Relaxed structures: Nb3Mo3CuAl

In Nb3Mo3CuAl, one Cu atom in 4 was replaced by Pt or Au. All runs used one cell of 32 atoms, in which the atoms and the lattice relaxed.

Nb3Mo3CuAl (R3), relaxed in r2SCAN:
{"group": "R3", "cell": {"a": 7.124, "c": 8.681}, "sites": [["Al", "3a", 0, 0, 0.7511], ["Cu", "3a", 0, 0, 0.2496], ["Mo", "9b", 0.0882, 0.4162, 0.6663], ["Nb", "9b", 0.0784, 0.669, 0.1669]]}

Nb3Mo3CuAl (R3), relaxed in HSE06:
{"group": "R3", "cell": {"a": 7.116, "c": 8.62}, "sites": [["Al", "3a", 0, 0, 0.7505], ["Cu", "3a", 0, 0, 0.2503], ["Mo", "9b", 0.0887, 0.4148, 0.6665], ["Nb", "9b", 0.0748, 0.6675, 0.1665]]}

Pt substituting for Cu in Nb3Mo3CuAl (R3), 1 in 4, relaxed in r2SCAN:
{"group": "R3", "cell": {"a": 14.265, "c": 8.706}, "sites": [["Al", "3a", 0, 0, 0.7513], ["Al", "9b", 0, 0.5001, 0.7513], ["Cu", "9b", 0.1662, 0.8327, 0.5828], ["Mo", "9b", 0.0015, 0.8758, 0.9976], ["Mo", "9b", 0.0034, 0.3788, 0.0014], ["Mo", "9b", 0.0423, 0.8299, 0.3348], ["Mo", "9b", 0.1688, 0.7093, 0.3312], ["Nb", "9b", 0.0007, 0.6274, 0.4998], ["Nb", "9b", 0.0025, 0.1303, 0.5011], ["Nb", "9b", 0.0373, 0.2058, 0.8347], ["Nb", "9b", 0.1667, 0.4597, 0.8312], ["Pt", "3a", 0, 0, 0.2515]]}

Pt substituting for Cu in Nb3Mo3CuAl (R3), 1 in 4, relaxed in PBEsol:
{"group": "R3", "cell": {"a": 14.171, "c": 8.653}, "sites": [["Al", "3a", 0, 0, 0.7512], ["Al", "9b", 0.0001, 0.5001, 0.7514], ["Cu", "9b", 0.1662, 0.8328, 0.5826], ["Mo", "9b", 0.0013, 0.8759, 0.9978], ["Mo", "9b", 0.003, 0.3788, 0.0015], ["Mo", "9b", 0.0423, 0.8303, 0.3345], ["Mo", "9b", 0.1684, 0.7093, 0.3316], ["Nb", "9b", 0.001, 0.6274, 0.4997], ["Nb", "9b", 0.0023, 0.1297, 0.5012], ["Nb", "9b", 0.0377, 0.2062, 0.8344], ["Nb", "9b", 0.1667, 0.4593, 0.8313], ["Pt", "3a", 0, 0, 0.2507]]}

Pt substituting for Cu in Nb3Mo3CuAl (R3), 1 in 4, relaxed in HSE06:
{"group": "R3", "cell": {"a": 14.235, "c": 8.654}, "sites": [["Al", "3a", 0, 0, 0.7513], ["Al", "9b", 0.1667, 0.8333, 0.0841], ["Cu", "9b", 0.0001, 0.5008, 0.2503], ["Mo", "9b", 0.0023, 0.8762, 0.9973], ["Mo", "9b", 0.0046, 0.3793, 0.0017], ["Mo", "9b", 0.0419, 0.8294, 0.3349], ["Mo", "9b", 0.1701, 0.71, 0.331], ["Nb", "9b", 0.0024, 0.1307, 0.4999], ["Nb", "9b", 0.0366, 0.2044, 0.8352], ["Nb", "9b", 0.0388, 0.7052, 0.8335], ["Nb", "9b", 0.1661, 0.4609, 0.831], ["Pt", "3a", 0, 0, 0.2524]]}

Au substituting for Cu in Nb3Mo3CuAl (R3), 1 in 4, relaxed in r2SCAN:
{"group": "R3", "cell": {"a": 14.292, "c": 8.709}, "sites": [["Al", "3a", 0, 0, 0.7508], ["Al", "9b", 0.1664, 0.8331, 0.0845], ["Au", "3a", 0, 0, 0.2498], ["Cu", "9b", 0.0002, 0.5005, 0.2499], ["Mo", "9b", 0.0013, 0.8741, 0.995], ["Mo", "9b", 0.0028, 0.3773, 0.9998], ["Mo", "9b", 0.043, 0.8285, 0.3366], ["Mo", "9b", 0.1693, 0.7107, 0.3328], ["Nb", "9b", 0.0005, 0.6273, 0.4992], ["Nb", "9b", 0.0021, 0.1312, 0.5027], ["Nb", "9b", 0.0375, 0.2057, 0.8346], ["Nb", "9b", 0.1657, 0.459, 0.8312]]}

Au substituting for Cu in Nb3Mo3CuAl (R3), 1 in 4, relaxed in PBEsol:
{"group": "R3", "cell": {"a": 14.189, "c": 8.657}, "sites": [["Al", "3a", 0, 0, 0.7508], ["Al", "9b", 0.1665, 0.8331, 0.0845], ["Au", "3a", 0, 0, 0.2496], ["Cu", "9b", 0.0001, 0.5004, 0.2497], ["Mo", "9b", 0.001, 0.8742, 0.9951], ["Mo", "9b", 0.0024, 0.3774, 0], ["Mo", "9b", 0.0433, 0.8288, 0.3364], ["Mo", "9b", 0.1689, 0.7105, 0.3329], ["Nb", "9b", 0.0007, 0.6271, 0.4992], ["Nb", "9b", 0.0022, 0.1307, 0.5028], ["Nb", "9b", 0.0378, 0.2062, 0.8345], ["Nb", "9b", 0.1659, 0.4588, 0.8313]]}

Au substituting for Cu in Nb3Mo3CuAl (R3), 1 in 4, relaxed in HSE06:
{"group": "R3", "cell": {"a": 14.268, "c": 8.65}, "sites": [["Al", "3a", 0, 0, 0.7506], ["Al", "9b", 0.1665, 0.8331, 0.0841], ["Au", "3a", 0, 0, 0.2504], ["Cu", "9b", 0.0004, 0.5008, 0.2507], ["Mo", "9b", 0.0022, 0.8745, 0.9948], ["Mo", "9b", 0.0036, 0.3773, 0.9998], ["Mo", "9b", 0.0424, 0.828, 0.3367], ["Mo", "9b", 0.1703, 0.7112, 0.333], ["Nb", "9b", 0.0016, 0.132, 0.502], ["Nb", "9b", 0.0365, 0.2043, 0.8349], ["Nb", "9b", 0.0386, 0.705, 0.8324], ["Nb", "9b", 0.1652, 0.4604, 0.8314]]}
